Monoclinic Hg2ZnTe2S from first principles

This crystal was modelled from Hg2ZnTe3 (Imm2; itself made from HgTe by substitution) by replacing 33.3% of the Te by S in an ordered pattern.

How was it computed?
Structure relaxed by PBE in a DFT program. Relaxed separately: the machine-learned potential PET-MAD-S 1.6 and r2SCAN.

Computing times, on virtual CPUs of a shared Intel Xeon (Granite Rapids) server
Method | k-points | One run
PBE | 5×5×5 | 1.9 min on 1 CPU
r2SCAN | 5×5×5 | 2.4 min on 1 CPU
HSE06 | 3×3×3 | 3.8 min on 1 CPU
PET-MAD-S 1.6 | n/a | under 1 s on 1 CPU
One run is the wall time to compute the 6-atom cell from scratch, at fixed geometry with those k-points, plus any analysis of its bands, orbitals and charges, which differs between methods.

The formation energy's elemental references include the S8 molecule.

Where are the atoms?
data_Hg2ZnTe2S
_symmetry_space_group_name_H-M 'Cm'
_symmetry_Int_Tables_number 8
_cell_length_a 14.613
_cell_length_b 4.443
_cell_length_c 6.258
_cell_angle_alpha 90
_cell_angle_beta 114.89
_cell_angle_gamma 90
loop_
_atom_site_label
_atom_site_fract_x
_atom_site_fract_y
_atom_site_fract_z
Zn1 0.4839 0 0.5009
S1 0.3416 0 0.5802
Te1 0.6596 0 0.8913
Te2 0.9984 0 0.2742
Hg1 0.8388 0 0.8133
Hg2 0.1776 0 0.1902

What is known of its stability?
At 0 K, PBE finds no imaginary vibration at the zone centre. Its PBE energy of mixing from Hg2ZnTe3 and Hg2ZnS3 in the Imm2 structure is +17 meV/atom.

What does the calculation predict?
Formation energy (eV/atom): PBE gives −0.275, PET-MAD-S 1.6 gives −0.364
Volume per atom (Å³): PBE gives 30.72, PET-MAD-S 1.6 gives 29.65, r2SCAN gives 29.68
Bulk modulus (GPa): PBE gives 41, PET-MAD-S 1.6 gives 46, r2SCAN gives 48
Shear modulus (GPa): PBE gives 17, PET-MAD-S 1.6 gives 17, r2SCAN gives 18
Debye temperature from elasticity (K): PBE gives 166, PET-MAD-S 1.6 gives 168, r2SCAN gives 170

It has no band gap in PBE.